Computed properties of TiCuAuIn (F-43m)

This crystal was built from TiPdAgGa (F-43m; itself made from TiPdZn2 by substitution) by replacing Ga by In, then replacing Pd by Cu, then replacing Ag by Au.

How was it computed?
Structure relaxed by PBEsol in the program GPAW. Relaxed separately: the machine-learned potential MACE-MPA-0.

Computing times, on virtual CPUs of a shared server
Method | k-points | One run
PBEsol (GPAW) | 11×11×11 | 57 s on 2 CPUs
r2SCAN (VASP) | 11×11×11 | not given
MACE-MPA-0 | n/a | under 1 s on 1 CPU
One run is the wall time to compute the 4-atom cell from scratch, at fixed geometry with those k-points, plus any analysis of its bands, orbitals and charges, which differs between methods.

The density of states is a broadened average over interpolated bands, and can be 20% or more from the value at the Fermi level itself. The k-mesh alone can make changes of about 3% in the density of states, so its trend here is hardly resolved.

What does the calculation predict?
Formation energy (eV/atom): PBEsol gives −0.187, MACE-MPA-0 gives −0.126
Volume per atom (Å³): PBEsol gives 16.22, MACE-MPA-0 gives 16.80
Bulk modulus (GPa): MACE-MPA-0 gives 116
Density of states within 0.4 eV of E_F (states/eV per atom): PBEsol gives 0.53

It has no band gap in PBEsol, and the states at the Fermi level are mainly Ti d.

What is known of its stability?
At 0 K, MACE-MPA-0 finds it unstable, with imaginary vibration in a supercell of 32 atoms (down to 31i cm⁻¹).

Where are the atoms?
data_TiCuAuIn
_symmetry_space_group_name_H-M 'F-43m'
_symmetry_Int_Tables_number 216
_cell_length_a 6.378
_cell_length_b 6.378
_cell_length_c 6.378
_cell_angle_alpha 90
_cell_angle_beta 90
_cell_angle_gamma 90
loop_
_atom_site_label
_atom_site_fract_x
_atom_site_fract_y
_atom_site_fract_z
Ti1 0 0 0
In1 0.25 0.25 0.75
Cu1 0 0 0.5
Au1 0.25 0.25 0.25